Relaxed structures: TaNb2Si6

Films of TaNb2Si6 with (001) faces were cut to different thicknesses. Each has the bulk's composition, and bare surfaces. Indices refer to the conventional cell of the ordered crystal (C222). On the hexagonal axes of the simpler crystal in which Nb and Ta aren't told apart, (001) is of the type {0001}. The in-plane lattice was held at the bulk's, and all atoms relaxed.

The (001) surface of TaNb2Si6 (C222), 6.6 Å film, relaxed in r2SCAN (VASP):
9
Lattice="4.7891 -0.0008 0 -2.3934 4.1481 0 0 0 17.3833" pbc="T T F"
Si 1.247 0.667 6.463
Si 1.149 3.48 6.463
Nb -1.197 2.074 6.576
Ta 0 0 8.692
Si 2.312 1.43 8.692
Si 0.083 2.718 8.692
Nb 2.395 0 10.807
Si -0.045 1.414 10.92
Si 2.441 2.734 10.92

The (001) surface of TaNb2Si6 (C222), 6.6 Å film, relaxed in PBEsol (GPAW):
9
Lattice="4.77 0.0001 0 -2.3831 4.132 0 0 0 17.3833" pbc="T T F"
Si 1.231 0.675 6.462
Si 1.156 3.457 6.462
Nb -1.192 2.066 6.576
Ta 0 0 8.692
Si 2.317 1.417 8.692
Si 0.07 2.715 8.692
Nb 2.385 0 10.807
Si -0.03 1.403 10.921
Si 2.417 2.729 10.921

The (001) surface of TaNb2Si6 (C222), 13.1 Å film, relaxed in r2SCAN (VASP):
18
Lattice="4.7891 -0.0008 0 -2.3934 4.1481 0 0 0 23.9493" pbc="T T F"
Si 1.218 0.657 6.46
Si 1.177 3.491 6.46
Nb -1.197 2.074 6.559
Ta 0 0 8.711
Si 2.327 1.431 8.662
Si 0.069 2.716 8.662
Nb 2.395 0 10.862
Si 0.048 1.425 10.887
Si 2.347 2.722 10.887
Si 1.211 0.754 13.062
Nb -1.197 2.074 13.087
Si 1.185 3.393 13.062
Ta 0 0 15.238
Si 2.318 1.417 15.287
Si 0.077 2.73 15.287
Nb 2.395 0 17.391
Si -0.04 1.383 17.489
Si 2.436 2.764 17.489

The (001) surface of TaNb2Si6 (C222), 13.1 Å film, relaxed in PBEsol (GPAW):
18
Lattice="4.77 0.0001 0 -2.3831 4.132 0 0 0 23.9493" pbc="T T F"
Si 1.21 0.662 6.456
Si 1.177 3.47 6.456
Nb -1.192 2.066 6.56
Ta 0 0 8.708
Si 2.327 1.418 8.664
Si 0.06 2.714 8.664
Nb 2.385 0 10.862
Si 0.039 1.415 10.887
Si 2.348 2.718 10.887
Si 1.206 0.741 13.062
Nb -1.192 2.066 13.087
Si 1.181 3.391 13.062
Ta 0 0 15.242
Si 2.321 1.407 15.285
Si 0.066 2.725 15.285
Nb 2.385 0 17.389
Si -0.032 1.379 17.493
Si 2.418 2.753 17.493

The (001) surface of TaNb2Si6 (C222), 19.7 Å film, relaxed in r2SCAN (VASP):
27
Lattice="4.7891 -0.0008 0 -2.3934 4.1481 0 0 0 30.5153" pbc="T T F"
Si 1.219 0.66 6.457
Si 1.177 3.487 6.457
Nb -1.197 2.074 6.558
Ta 0 0 8.707
Si 2.327 1.43 8.66
Si 0.068 2.718 8.66
Nb 2.395 0 10.86
Si 0.049 1.429 10.876
Si 2.346 2.718 10.876
Si 1.199 0.757 13.058
Nb -1.197 2.074 13.076
Si 1.197 3.391 13.058
Ta 0 0 15.258
Si 2.334 1.417 15.258
Si 0.062 2.73 15.258
Nb 2.395 0 17.44
Si 0.056 1.416 17.457
Si 2.339 2.731 17.457
Si 1.213 0.757 19.639
Si 1.182 3.39 19.639
Nb -1.197 2.074 19.656
Ta 0 0 21.808
Si 2.32 1.417 21.856
Si 0.076 2.73 21.856
Nb 2.395 0 23.957
Si -0.037 1.385 24.058
Si 2.433 2.762 24.058

The (001) surface of TaNb2Si6 (C222), 19.7 Å film, relaxed in PBEsol (GPAW):
27
Lattice="4.77 0.0001 0 -2.3831 4.132 0 0 0 30.5153" pbc="T T F"
Si 1.209 0.665 6.45
Si 1.177 3.467 6.45
Nb -1.192 2.066 6.555
Ta 0 0 8.702
Si 2.329 1.417 8.66
Si 0.058 2.715 8.66
Nb 2.385 0 10.859
Si 0.04 1.418 10.877
Si 2.347 2.714 10.877
Si 1.195 0.744 13.057
Nb -1.192 2.066 13.076
Si 1.191 3.388 13.057
Ta 0 0 15.258
Si 2.334 1.407 15.258
Si 0.053 2.725 15.258
Nb 2.385 0 17.439
Si 0.047 1.407 17.458
Si 2.34 2.725 17.458
Si 1.208 0.743 19.638
Si 1.179 3.389 19.638
Nb -1.192 2.066 19.656
Ta 0 0 21.813
Si 2.323 1.407 21.856
Si 0.064 2.725 21.856
Nb 2.385 0 23.96
Si -0.028 1.38 24.065
Si 2.415 2.752 24.065
